Relaxed structures: TiNbGe4

Hydrostatic pressure was applied to TiNbGe4. The atoms and the lattice relaxed at each pressure.

TiNbGe4 (F222), relaxed in SCAN (VASP):
{"group": "F222", "cell": {"a": 5.003, "b": 8.618, "c": 8.837}, "sites": [["Ge", "8f", 0, 0.1597, 0], ["Ge", "8i", 0.25, 0.0854, 0.25], ["Nb", "4d", 0.25, 0.25, 0.75], ["Ti", "4b", 0, 0, 0.5]]}

TiNbGe4 (F222), relaxed in PBE (CP2K):
{"group": "F222", "cell": {"a": 5.086, "b": 8.743, "c": 8.92}, "sites": [["Ge", "8f", 0, 0.1623, 0], ["Ge", "8i", 0.25, 0.0832, 0.25], ["Nb", "4d", 0.25, 0.25, 0.75], ["Ti", "4b", 0, 0, 0.5]]}

TiNbGe4 (F222), at 5 GPa, relaxed in r2SCAN (VASP):
{"group": "F222", "cell": {"a": 4.954, "b": 8.548, "c": 8.755}, "sites": [["Ge", "8f", 0, 0.1594, 0], ["Ge", "8i", 0.25, 0.0857, 0.25], ["Nb", "4d", 0.25, 0.25, 0.75], ["Ti", "4b", 0, 0, 0.5]]}

TiNbGe4 (F222), at 5 GPa, relaxed in PBEsol (GPAW):
{"group": "F222", "cell": {"a": 4.925, "b": 8.46, "c": 8.737}, "sites": [["Ge", "8f", 0, 0.1613, 0], ["Ge", "8i", 0.25, 0.0844, 0.25], ["Nb", "4d", 0.25, 0.25, 0.75], ["Ti", "4b", 0, 0, 0.5]]}

TiNbGe4 (F222), at 5 GPa, relaxed in SCAN (VASP):
{"group": "F222", "cell": {"a": 4.944, "b": 8.502, "c": 8.769}, "sites": [["Ge", "8f", 0, 0.1598, 0], ["Ge", "8i", 0.25, 0.0854, 0.25], ["Nb", "4d", 0.25, 0.25, 0.75], ["Ti", "4b", 0, 0, 0.5]]}

TiNbGe4 (F222), at 5 GPa, relaxed in PBE (CP2K):
{"group": "F222", "cell": {"a": 5.011, "b": 8.608, "c": 8.848}, "sites": [["Ge", "8f", 0, 0.1617, 0], ["Ge", "8i", 0.25, 0.0838, 0.25], ["Nb", "4d", 0.25, 0.25, 0.75], ["Ti", "4b", 0, 0, 0.5]]}

TiNbGe4 (F222), at 10 GPa, relaxed in r2SCAN (VASP):
{"group": "F222", "cell": {"a": 4.903, "b": 8.443, "c": 8.694}, "sites": [["Ge", "8f", 0, 0.1596, 0], ["Ge", "8i", 0.25, 0.0856, 0.25], ["Nb", "4d", 0.25, 0.25, 0.75], ["Ti", "4b", 0, 0, 0.5]]}

TiNbGe4 (F222), at 10 GPa, relaxed in PBEsol (GPAW):
{"group": "F222", "cell": {"a": 4.877, "b": 8.364, "c": 8.676}, "sites": [["Ge", "8f", 0, 0.1614, 0], ["Ge", "8i", 0.25, 0.0845, 0.25], ["Nb", "4d", 0.25, 0.25, 0.75], ["Ti", "4b", 0, 0, 0.5]]}

TiNbGe4 (F222), at 10 GPa, relaxed in SCAN (VASP):
{"group": "F222", "cell": {"a": 4.895, "b": 8.405, "c": 8.705}, "sites": [["Ge", "8f", 0, 0.16, 0], ["Ge", "8i", 0.25, 0.0854, 0.25], ["Nb", "4d", 0.25, 0.25, 0.75], ["Ti", "4b", 0, 0, 0.5]]}

TiNbGe4 (F222), at 10 GPa, relaxed in PBE (CP2K):
{"group": "F222", "cell": {"a": 4.952, "b": 8.496, "c": 8.781}, "sites": [["Ge", "8f", 0, 0.1615, 0], ["Ge", "8i", 0.25, 0.0841, 0.25], ["Nb", "4d", 0.25, 0.25, 0.75], ["Ti", "4b", 0, 0, 0.5]]}

TiNbGe4 (F222), at 20 GPa, relaxed in r2SCAN (VASP):
{"group": "F222", "cell": {"a": 4.819, "b": 8.273, "c": 8.587}, "sites": [["Ge", "8f", 0, 0.1599, 0], ["Ge", "8i", 0.25, 0.0856, 0.25], ["Nb", "4d", 0.25, 0.25, 0.75], ["Ti", "4b", 0, 0, 0.5]]}

TiNbGe4 (F222), at 20 GPa, relaxed in PBEsol (GPAW):
{"group": "F222", "cell": {"a": 4.796, "b": 8.204, "c": 8.568}, "sites": [["Ge", "8f", 0, 0.1615, 0], ["Ge", "8i", 0.25, 0.0845, 0.25], ["Nb", "4d", 0.25, 0.25, 0.75], ["Ti", "4b", 0, 0, 0.5]]}

TiNbGe4 (F222), at 20 GPa, relaxed in SCAN (VASP):
{"group": "F222", "cell": {"a": 4.814, "b": 8.243, "c": 8.594}, "sites": [["Ge", "8f", 0, 0.1603, 0], ["Ge", "8i", 0.25, 0.0853, 0.25], ["Nb", "4d", 0.25, 0.25, 0.75], ["Ti", "4b", 0, 0, 0.5]]}

TiNbGe4 (F222), at 20 GPa, relaxed in PBE (CP2K):
{"group": "F222", "cell": {"a": 4.859, "b": 8.317, "c": 8.663}, "sites": [["Ge", "8f", 0, 0.1614, 0], ["Ge", "8i", 0.25, 0.0843, 0.25], ["Nb", "4d", 0.25, 0.25, 0.75], ["Ti", "4b", 0, 0, 0.5]]}
